Relaxed structures: MgSiO3

A uniaxial stress strained MgSiO3 along [010]. Positive strain is tensile. The atoms and the rest of the lattice relaxed, so that the only stress is the imposed one.

MgSiO3 (Cmcm), relaxed in r2SCAN+D4 (our DFT code):
{"group": "Cmcm", "cell": {"a": 2.679, "b": 9.063, "c": 6.641}, "sites": [["Mg", "4c", 0, 0.2597, 0.75], ["O", "4c", 0, 0.0729, 0.25], ["O", "8f", 0, 0.3736, 0.0559], ["Si", "4a", 0, 0, 0]]}

MgSiO3 (Cmcm), -1% uniaxial strain along [010], relaxed in r2SCAN+D4 (our DFT code):
{"group": "Cmcm", "cell": {"a": 2.68, "b": 8.972, "c": 6.656}, "sites": [["Mg", "4c", 0, 0.2592, 0.75], ["O", "4c", 0, 0.0728, 0.25], ["O", "8f", 0, 0.3729, 0.0559], ["Si", "4a", 0, 0, 0]]}

MgSiO3 (Cmcm), -1% uniaxial strain along [010], relaxed in WC (SIESTA):
{"group": "Cmcm", "cell": {"a": 2.711, "b": 9.049, "c": 6.684}, "sites": [["Mg", "4c", 0, 0.2603, 0.75], ["O", "4c", 0, 0.0711, 0.25], ["O", "8f", 0, 0.3716, 0.0546], ["Si", "4a", 0, 0, 0]]}

MgSiO3 (Cmcm), +1% uniaxial strain along [010], relaxed in r2SCAN+D4 (our DFT code):
{"group": "Cmcm", "cell": {"a": 2.678, "b": 9.154, "c": 6.628}, "sites": [["Mg", "4c", 0, 0.2602, 0.75], ["O", "4c", 0, 0.0729, 0.25], ["O", "8f", 0, 0.3742, 0.0559], ["Si", "4a", 0, 0, 0]]}

MgSiO3 (Cmcm), +1% uniaxial strain along [010], relaxed in WC (SIESTA):
{"group": "Cmcm", "cell": {"a": 2.708, "b": 9.231, "c": 6.655}, "sites": [["Mg", "4c", 0, 0.2613, 0.75], ["O", "4c", 0, 0.0713, 0.25], ["O", "8f", 0, 0.3729, 0.0548], ["Si", "4a", 0, 0, 0]]}

MgSiO3 (Cmcm), +2% uniaxial strain along [010], relaxed in r2SCAN+D4 (our DFT code):
{"group": "Cmcm", "cell": {"a": 2.677, "b": 9.244, "c": 6.616}, "sites": [["Mg", "4c", 0, 0.2608, 0.75], ["O", "4c", 0, 0.0728, 0.25], ["O", "8f", 0, 0.3749, 0.0559], ["Si", "4a", 0, 0, 0]]}

MgSiO3 (Cmcm), +2% uniaxial strain along [010], relaxed in WC (SIESTA):
{"group": "Cmcm", "cell": {"a": 2.707, "b": 9.323, "c": 6.642}, "sites": [["Mg", "4c", 0, 0.2617, 0.75], ["O", "4c", 0, 0.0713, 0.25], ["O", "8f", 0, 0.3736, 0.0549], ["Si", "4a", 0, 0, 0]]}

MgSiO3 (Cmcm), +2% uniaxial strain along [010], other dimensions held, relaxed in r2SCAN+D4 (our DFT code):
{"group": "Cmcm", "cell": {"a": 2.679, "b": 9.244, "c": 6.641}, "sites": [["Mg", "4c", 0, 0.2609, 0.75], ["O", "4c", 0, 0.0729, 0.25], ["O", "8f", 0, 0.375, 0.0558], ["Si", "4a", 0, 0, 0]]}

MgSiO3 (Cmcm), +2% uniaxial strain along [010], other dimensions held, relaxed in WC (SIESTA):
{"group": "Cmcm", "cell": {"a": 2.709, "b": 9.323, "c": 6.67}, "sites": [["Mg", "4c", 0, 0.2619, 0.75], ["O", "4c", 0, 0.0713, 0.25], ["O", "8f", 0, 0.3737, 0.0548], ["Si", "4a", 0, 0, 0]]}
